Crystal record: Sr2TaO4 (I4/mmm)

The starting structure is a calculated one from the Alexandria database (agm001077780).

Our DFT code relaxed the cell in r2SCAN, with our DFT code's soft PAW datasets, plane waves to 500 eV, Gaussian smearing of 0.1 eV. A copy was also relaxed with PBEsol (our DFT code) and the machine-learned potential MACE-MPA-0.

Computing times, on virtual CPUs of a shared AMD EPYC server
Method | k-points | One run
r2SCAN (our DFT code) | 10×10×10 | 56 s on 1 CPU
r2SCAN (VASP) | 10×10×10 | not given
PBEsol (our DFT code) | 10×10×10 | 32 s on 1 CPU
r2SCAN+D3(BJ)-ATM (our DFT code) | 10×10×10 | 32 s on 1 CPU
HSE06 (our DFT code) | 10×10×10 | 73 s on 8 CPUs
MACE-MPA-0 | n/a | under 1 s on 1 CPU
One run is the wall time to compute the 7-atom cell from scratch, at fixed geometry with those k-points, plus any analysis of its bands, orbitals and charges, which differs between methods.

The density of states is a broadened average over interpolated bands, and can be 20% or more from the value at the Fermi level itself.

data_Sr2TaO4
_symmetry_space_group_name_H-M 'I4/mmm'
_symmetry_Int_Tables_number 139
_cell_length_a 4.007
_cell_length_b 4.007
_cell_length_c 12.679
_cell_angle_alpha 90
_cell_angle_beta 90
_cell_angle_gamma 90
loop_
_atom_site_label
_atom_site_fract_x
_atom_site_fract_y
_atom_site_fract_z
O1 0 0.5 0
O2 0 0 0.1622
Sr1 0 0 0.3531
Ta1 0 0 0

Property | r2SCAN | PBEsol | MACE-MPA-0
Formation energy (eV/atom) | −3.063 | −2.899 | −2.974
Volume per atom (Å³) | 14.54 | 14.33 | 14.80
Bulk modulus (GPa) | n/a | 145 | 127
Density of states at E_F (states/eV per atom) | 0.36 | 0.35 | n/a
Shear modulus (GPa) | n/a | 66 | 54
Debye temperature from elasticity (K) | n/a | 421 | 384
Highest phonon at Γ (cm⁻¹) | n/a | 650 | 571

It has no band gap in r2SCAN, and the states at the Fermi level are mainly Ta d. It has none in HSE06 either.

At 0 K, PBEsol finds no imaginary vibration at the zone centre, though MACE-MPA-0 finds it unstable, with imaginary vibration in a supercell of 28 atoms (down to 54i cm⁻¹).